Monoclinic FeSnAs2O8 from first principles

The starting structure is that of CaGeP2O8 (C2/c), with Ca replaced by Fe, Ge replaced by Sn, and P replaced by As.

VASP relaxed the atoms and the lattice in PBE+U, with PBE PAW potentials (O, Fe_pv, As, Sn_d), a 520 eV cutoff, Gaussian smearing of 0.05 eV, U = 5.3 eV on Fe d and 5×5×3 k-points along the computed cell's own vectors. r2SCAN was run once at that geometry, with no U, from the same starting spins. The spins are collinear and spin–orbit coupling is left out, so no moment has an orbital part. An atom's moment is the part within a sphere round it, so the atoms' moments needn't add up to the cell's. In a test, such moments on V to Ni lay typically 0.2 to 0.4 μB from measured ordered moments. In a test, a search of spin orders like the one below ended with antiparallel spins for three in four known antiferromagnets, and with parallel ones for seven in eight ferromagnets.

Computing times, on virtual CPUs of a shared server
Method | k-points | Work | Runs | Total CPU time
PBE+U (VASP) | 5×5×3 | 1 cell of 24 atoms, relaxed | 3 | 2.5 h
r2SCAN (VASP) | 5×5×3 | 1 cell of 24 atoms, fixed geometry | 1 | 2 h
A total includes any relaxation, mostly from another method's geometry, and further runs for band edges, spin states, other properties or references, whose cells and meshes can differ.

The PBE+U formation energy is against the pure elements, each relaxed by the same method but with no U on Fe. It includes the fitted corrections of Wang et al. (2021) that the Materials Project uses: −0.687 eV for each O and −2.256 eV for each Fe. In a test on known compounds, such values lay typically 0.05 eV per atom from measured enthalpies, and over 0.18 in one case of ten. It doesn't show whether the crystal is stable against other compounds.

The crystal is monoclinic (C2/m). Its 24-atom cell in POSCAR format:
FeSnAs2O8
1.0
8.1342 -2.7991 -0.5454
8.1342 2.7991 -0.5454
-4.092 0 7.2877
O Fe As Sn
16 2 4 2
Direct
0.1313 0.1352 0.3545
0.8648 0.8687 0.1455
0.8687 0.8648 0.6455
0.1352 0.1313 0.8545
0.6352 0.6313 0.3545
0.3687 0.3648 0.1455
0.3648 0.3687 0.6455
0.6313 0.6352 0.8545
0.4851 0.9851 0.228
0.0149 0.5149 0.272
0.5149 0.0149 0.772
0.9851 0.4851 0.728
0.2726 0.7726 0.0113
0.2274 0.7274 0.4887
0.7274 0.2274 0.9887
0.7726 0.2726 0.5113
0.25 0.75 0.75
0.75 0.25 0.25
0.3787 0.8787 0.2248
0.1213 0.6213 0.2752
0.6213 0.1213 0.7752
0.8787 0.3787 0.7248
0 0.5 0.5
0.5 0 0

Spin moments in μB, in the same order of atoms:
PBE+U: 0.02 0.02 0.02 0.02 0.02 0.02 0.02 0.02 0.00 0.00 0.00 0.00 0.02 0.02 0.02 0.02 3.75 3.75 0.01 0.01 0.01 0.01 0.00 0.00
r2SCAN: 0.03 0.03 0.03 0.03 0.03 0.03 0.03 0.03 0.01 0.01 0.01 0.01 0.04 0.04 0.04 0.04 3.68 3.68 0.01 0.01 0.01 0.01 0.00 0.00

Net spin moment of the 24-atom cell: PBE+U gives 8.00 μB, r2SCAN gives 8.07 μB
Formation energy: PBE+U gives −1.775 eV/atom
Volume: PBE+U gives 13.31 Å³ per atom

In PBE+U the state given has parallel spins, and a gap at the computed k-points. Its spins started with sizes of 5 μB on Fe. The crystal was first relaxed from a start with parallel spins, and one other pattern of signs was then tried at that geometry. The first state is the one given. The other had antiparallel spins that cancel, and lay within 1 meV per atom of Fe of it, above or below. So small a difference leaves the true order open. The relaxation kept the symmetry of the atoms and their starting spins. Any distortions of under 0.02 Å were then averaged out. The crystal started in the space group C2/c and ended in C2/m.